Relaxed structures from a DFT study of Re on In's site in InP (F-43m); neutral

They can include metastable forms, forms that only their symmetry keeps from distorting, and reference structures, such as a clean host or a free molecule. Many lattices were held, and may come from another functional.

A supercell with the defect (31 In, 32 P and 1 Re atoms), relaxed in r2SCAN:
64
Lattice="0 11.8937 0 -11.8937 0 0 0 0 11.8937" pbc="T T T"
In -5.947 -0.001 0
Re 0 0 0
In -2.936 2.935 0.004
In -5.947 5.946 0.001
In 0 5.946 0
In -8.958 8.958 0.004
P -10.557 1.336 1.337
P -1.336 10.557 1.337
P -4.461 1.485 1.486
P -7.453 4.44 1.479
P -1.486 4.46 1.486
P -10.408 7.433 1.486
P -4.441 7.452 1.479
P -7.433 10.407 1.486
In -2.935 0.003 2.936
In -0.004 2.935 2.936
In -11.89 8.958 2.935
In -8.958 11.89 2.936
In -5.949 2.97 2.972
In -8.923 5.944 2.972
In -2.971 5.948 2.971
In -5.945 8.922 2.972
P -7.453 1.478 4.441
P -10.415 4.441 4.441
P -1.479 7.452 4.441
P -4.441 10.415 4.441
P -1.486 1.485 4.461
P -4.46 4.459 4.46
P -7.434 7.433 4.46
P -10.408 10.407 4.461
In -5.947 -0.001 5.947
In 0 -0.001 5.947
In -8.923 2.971 5.945
In -2.971 2.97 5.949
In -5.947 5.946 5.947
In 0 5.946 5.947
In -8.922 8.922 5.949
In -2.971 8.922 5.945
P -10.408 1.485 7.433
P -7.434 4.459 7.434
P -4.46 7.433 7.434
P -1.486 10.407 7.433
P -4.441 1.478 7.453
P -1.479 4.44 7.453
P -10.415 7.452 7.453
P -7.453 10.414 7.453
In -5.945 2.971 8.923
In -8.922 5.948 8.923
In -2.971 5.944 8.923
In -5.949 8.922 8.923
In -8.958 0.003 8.958
In -11.89 2.935 8.958
In -0.003 8.958 8.959
In -2.935 11.889 8.959
P -7.433 1.485 10.408
P -4.441 4.441 10.415
P -10.408 4.46 10.408
P -1.486 7.433 10.408
P -7.453 7.452 10.415
P -4.461 10.407 10.408
P -1.337 1.336 10.557
P -10.557 10.557 10.557
In -8.958 2.935 11.89
In -2.935 8.958 11.89

A supercell with the defect (107 In, 108 P and 1 Re atoms), relaxed in r2SCAN:
216
Lattice="0 17.8406 0 -17.8406 0 0 0 0 17.8406" pbc="T T T"
Re -17.839 0.002 -0.002
In -11.896 0 0
In -5.945 0 0
In -2.93 2.93 0.004
In -8.92 2.971 0
In -11.912 5.929 0
In -5.929 5.929 0
In 0 5.945 0
In -14.87 8.92 0
In -8.92 8.921 0
In -2.971 8.921 0
In -11.912 11.912 0
In -5.928 11.912 0
In 0 11.896 0
In -14.91 14.91 0.004
In -8.92 14.87 0
P -16.506 1.334 1.334
P -1.333 16.507 1.334
P -10.408 1.486 1.486
P -4.459 1.485 1.485
P -13.41 4.43 1.48
P -7.431 4.457 1.485
P -1.485 4.459 1.485
P -16.354 7.433 1.486
P -10.415 7.426 1.48
P -4.457 7.431 1.485
P -13.383 10.409 1.485
P -7.425 10.416 1.48
P -1.486 10.408 1.486
P -16.356 13.382 1.485
P -10.409 13.383 1.485
P -4.43 13.411 1.48
P -13.381 16.355 1.485
P -7.433 16.354 1.486
In -2.93 0.004 2.93
In -0.004 2.93 2.93
In -17.837 14.91 2.93
In -14.911 17.837 2.93
In -8.92 0 2.971
In -11.901 2.969 2.97
In -5.943 2.972 2.972
In -14.872 5.939 2.969
In -8.922 5.945 2.969
In -2.972 5.943 2.972
In -11.895 8.919 2.969
In -5.945 8.922 2.969
In 0 8.92 2.971
In -14.868 11.898 2.973
In -8.919 11.896 2.969
In -2.969 11.902 2.969
In -11.898 14.868 2.973
In -5.939 14.872 2.969
P -13.411 1.479 4.43
P -16.361 4.43 4.43
P -1.48 13.411 4.43
P -4.43 16.361 4.43
P -7.431 1.485 4.457
P -1.485 1.485 4.459
P -10.411 4.456 4.456
P -4.46 4.46 4.459
P -13.385 7.43 4.456
P -7.434 7.434 4.457
P -1.485 7.431 4.457
P -16.355 10.409 4.457
P -10.407 10.407 4.457
P -4.456 10.411 4.456
P -13.38 13.38 4.46
P -7.43 13.385 4.456
P -16.355 16.356 4.459
P -10.409 16.355 4.457
In -11.912 0 5.929
In -5.929 0 5.929
In 0 0 5.945
In -14.871 2.969 5.94
In -8.921 2.969 5.945
In -2.973 2.973 5.942
In -11.896 5.945 5.945
In -5.947 5.947 5.947
In 0 5.929 5.929
In -14.871 8.919 5.945
In -8.92 8.92 5.945
In -2.969 8.922 5.945
In -11.893 11.893 5.947
In -5.944 11.896 5.944
In 0 11.912 5.929
In -14.868 14.868 5.943
In -8.919 14.871 5.945
In -2.969 14.872 5.939
P -16.355 1.486 7.433
P -10.416 1.481 7.425
P -4.457 1.486 7.431
P -13.385 4.456 7.43
P -7.434 4.457 7.434
P -1.485 4.458 7.431
P -16.36 7.425 7.425
P -10.408 7.432 7.433
P -4.457 7.434 7.434
P -13.384 10.407 7.434
P -7.432 10.408 7.432
P -1.481 10.416 7.425
P -16.355 13.383 7.431
P -10.407 13.384 7.434
P -4.456 13.385 7.43
P -13.383 16.355 7.431
P -7.425 16.36 7.425
P -1.486 16.355 7.433
In -14.87 0 8.92
In -8.92 0 8.92
In -2.971 0 8.92
In -11.896 2.969 8.919
In -5.945 2.969 8.921
In 0 2.971 8.92
In -14.872 5.945 8.92
In -8.921 5.945 8.921
In -2.969 5.945 8.922
In -11.895 8.92 8.921
In -5.945 8.92 8.92
In 0 8.921 8.92
In -14.871 11.896 8.921
In -8.92 11.895 8.92
In -2.969 11.896 8.919
In -11.896 14.871 8.922
In -5.945 14.872 8.919
In 0 14.87 8.92
P -13.384 1.485 10.409
P -7.425 1.481 10.416
P -1.486 1.486 10.407
P -16.355 4.457 10.409
P -10.407 4.457 10.407
P -4.456 4.456 10.411
P -13.384 7.433 10.407
P -7.432 7.432 10.408
P -1.48 7.426 10.415
P -16.359 10.416 10.416
P -10.408 10.408 10.408
P -4.457 10.407 10.407
P -13.385 13.385 10.411
P -7.434 13.384 10.407
P -1.485 13.383 10.409
P -16.354 16.355 10.407
P -10.415 16.36 10.415
P -4.457 16.356 10.409
In -11.912 0 11.912
In -5.929 0 11.912
In 0 0 11.895
In -14.869 2.972 11.898
In -8.92 2.969 11.896
In -2.969 2.969 11.902
In -11.894 5.946 11.894
In -5.945 5.944 11.896
In 0 5.929 11.912
In -14.872 8.921 11.896
In -8.921 8.92 11.896
In -2.969 8.919 11.896
In -11.896 11.896 11.896
In -5.947 11.893 11.893
In 0 11.912 11.912
In -14.872 14.871 11.901
In -8.922 14.871 11.896
In -2.972 14.869 11.898
P -16.356 1.485 13.382
P -10.41 1.485 13.384
P -4.43 1.479 13.411
P -1.48 4.43 13.41
P -13.381 4.46 13.381
P -7.43 4.456 13.385
P -16.355 7.431 13.384
P -10.407 7.433 13.384
P -4.456 7.43 13.385
P -13.385 10.41 13.385
P -7.434 10.407 13.384
P -1.485 10.41 13.383
P -16.361 13.41 13.411
P -10.411 13.385 13.385
P -4.46 13.381 13.38
P -13.41 16.361 13.41
P -7.431 16.355 13.383
P -1.485 16.356 13.381
In -14.91 0.003 14.91
In -8.92 0 14.869
In -17.837 2.931 14.91
In -11.898 2.972 14.869
In -5.94 2.969 14.871
In -14.869 5.942 14.869
In -8.92 5.945 14.872
In -2.969 5.939 14.872
In -11.896 8.921 14.872
In -5.945 8.919 14.871
In 0 8.921 14.869
In -14.871 11.901 14.871
In -8.921 11.896 14.871
In -2.973 11.898 14.868
In -11.901 14.871 14.872
In -5.943 14.868 14.868
In -0.004 14.911 14.911
In -2.93 17.837 14.911
P -13.382 1.485 16.356
P -7.433 1.486 16.354
P -4.43 4.43 16.361
P -16.356 4.459 16.356
P -10.41 4.457 16.355
P -13.384 7.431 16.355
P -7.425 7.425 16.359
P -1.486 7.433 16.354
P -16.354 10.408 16.354
P -10.416 10.416 16.359
P -4.457 10.409 16.355
P -13.411 13.41 16.361
P -7.431 13.383 16.355
P -1.485 13.382 16.355
P -10.408 16.355 16.355
P -4.459 16.355 16.355
P -1.334 1.334 16.506
P -16.506 16.506 16.506
In -14.91 2.931 17.837
In -2.93 14.91 17.837

A supercell with the defect (31 In, 32 P and 1 Re atoms), relaxed in HSE06 with r2SCAN's correction to the forces for the k-mesh:
64
Lattice="0 11.8446 0 -11.8446 0 0 0 0 11.8446" pbc="T T T"
In -5.923 -0.001 0.001
Re 0 0 0
In -2.926 2.924 0.006
In -5.923 5.922 0.001
In -0.001 5.922 0.001
In -8.921 8.919 0.006
P -10.505 1.339 1.338
P -1.336 10.509 1.336
P -4.442 1.48 1.479
P -7.421 4.424 1.471
P -1.479 4.443 1.478
P -10.365 7.403 1.479
P -4.422 7.423 1.471
P -7.402 10.366 1.479
In -2.924 0.003 2.924
In -0.006 2.923 2.926
In -11.842 8.92 2.925
In -8.921 11.838 2.926
In -5.926 2.959 2.96
In -8.886 5.919 2.96
In -2.96 5.924 2.96
In -5.92 8.885 2.96
P -7.421 1.474 4.422
P -1.479 1.48 4.442
P -10.371 4.424 4.422
P -4.44 4.442 4.44
P -7.402 7.404 4.44
P -1.471 7.423 4.422
P -10.365 10.365 4.442
P -4.422 10.374 4.422
In -5.923 -0.001 5.923
In -0.001 -0.001 5.923
In -8.887 2.958 5.921
In -2.96 2.958 5.926
In -5.923 5.921 5.923
In -0.001 5.922 5.923
In -8.886 8.885 5.926
In -2.96 8.885 5.92
P -10.364 1.481 7.402
P -4.422 1.473 7.421
P -7.403 4.442 7.403
P -1.471 4.424 7.42
P -10.371 7.423 7.421
P -4.441 7.404 7.402
P -7.421 10.374 7.421
P -1.479 10.366 7.401
In -8.921 0.004 8.921
In -11.841 2.924 8.921
In -5.921 2.958 8.887
In -8.886 5.924 8.886
In -2.96 5.919 8.886
In -5.926 8.885 8.886
In -0.006 8.919 8.921
In -2.926 11.838 8.921
P -7.402 1.481 10.364
P -10.364 4.443 10.364
P -4.422 4.424 10.371
P -7.421 7.423 10.371
P -1.479 7.403 10.364
P -4.442 10.365 10.364
P -1.338 1.34 10.505
P -10.505 10.507 10.505
In -8.921 2.924 11.841
In -2.925 8.92 11.842

A supercell with the defect (31 In, 32 P and 1 Re atoms), relaxed in PBEsol with r2SCAN's correction to the forces for the k-mesh:
64
Lattice="0 11.8636 0 -11.8636 0 0 0 0 11.8636" pbc="T T T"
In -5.932 0 0
In -8.937 2.927 -0.001
In -2.927 2.927 0.002
In -5.932 5.931 0.001
In 0 5.932 0
In -8.937 8.938 0.002
Re -0.003 11.861 0.003
P -10.537 1.326 1.324
P -1.327 10.537 1.327
P -4.447 1.483 1.48
P -7.433 4.431 1.475
P -1.48 4.451 1.48
P -10.38 7.416 1.48
P -4.429 7.435 1.475
P -7.413 10.383 1.48
In -2.929 0.002 2.929
In -0.003 2.927 2.926
In -11.861 8.935 2.929
In -8.937 11.861 2.926
In -5.934 2.962 2.965
In -8.901 5.929 2.965
In -2.966 5.932 2.966
In -5.932 8.898 2.966
P -7.433 1.476 4.429
P -1.48 1.484 4.447
P -10.388 4.43 4.429
P -4.448 4.449 4.448
P -7.415 7.416 4.448
P -1.475 7.435 4.429
P -10.38 10.384 4.447
P -4.429 10.389 4.429
In -5.932 -0.001 5.932
In 0 0 5.932
In -8.9 2.963 5.932
In -2.965 2.962 5.935
In -5.932 5.931 5.932
In -0.001 5.931 5.932
In -8.901 8.899 5.935
In -2.966 8.898 5.932
P -10.381 1.483 7.414
P -4.429 1.476 7.433
P -7.414 4.45 7.413
P -1.474 4.431 7.433
P -10.388 7.435 7.433
P -4.448 7.416 7.415
P -7.433 10.389 7.433
P -1.48 10.383 7.413
In -8.937 0.001 8.937
In 0.001 2.927 8.938
In -5.932 2.963 8.9
In -8.9 5.932 8.9
In -2.965 5.929 8.901
In -5.934 8.898 8.901
In -0.003 8.937 8.937
In -2.926 11.861 8.937
P -7.415 1.483 10.381
P -10.381 4.45 10.381
P -4.429 4.43 10.388
P -7.434 7.435 10.388
P -1.48 7.416 10.38
P -4.447 10.383 10.38
P -1.324 1.326 10.537
P -10.538 10.54 10.537
In -2.929 8.935 11.861
